Relaxed structures: WS2

In WS2, one W atom in 8 was replaced by Fe, Nb or Sb. All runs used one cell of 24 atoms, in which the atoms and the lattice relaxed.

Fe substituting for W in WS2 (P63/mmc), 1 in 8, spin-polarized, relaxed in PBE+D3(BJ) (VASP):
{"group": "P-6m2", "cell": {"a": 6.307, "c": 12.067}, "sites": [["Fe", "1a", 0, 0, 0], ["S", "2g", 0, 0, 0.3696], ["S", "2i", "2/3", "1/3", 0.1306], ["S", "6n", 0.0002, 0.5001, 0.3694], ["S", "6n", 0.162, 0.324, 0.1258], ["W", "1f", "2/3", "1/3", 0.5], ["W", "3j", 0.5008, 0.0016, 0], ["W", "3k", 0.1667, 0.3333, 0.5]]}

Nb substituting for W in WS2 (P63/mmc), 1 in 8, relaxed in PBE+D3(BJ) (VASP):
{"group": "P-6m2", "cell": {"a": 6.357, "c": 11.981}, "sites": [["Nb", "1a", 0, 0, 0], ["S", "2g", 0, 0, 0.3695], ["S", "2i", "2/3", "1/3", 0.1291], ["S", "6n", 0.0001, 0.5, 0.3695], ["S", "6n", 0.169, 0.338, 0.1311], ["W", "1f", "2/3", "1/3", 0.5], ["W", "3j", 0.0017, 0.5008, 0], ["W", "3k", 0.1667, 0.3334, 0.5]]}

Sb substituting for W in WS2 (P63/mmc), 1 in 8, relaxed in PBE+D3(BJ) (VASP):
{"group": "P-6m2", "cell": {"a": 6.471, "c": 11.989}, "sites": [["S", "2g", 0, 0, 0.371], ["S", "2i", "2/3", "1/3", 0.1278], ["S", "6n", 0.0001, 0.5, 0.3711], ["S", "6n", 0.1763, 0.3526, 0.132], ["Sb", "1a", 0, 0, 0], ["W", "1f", "2/3", "1/3", 0.5], ["W", "3j", 0.0031, 0.5016, 0], ["W", "3k", 0.1666, 0.3333, 0.5]]}
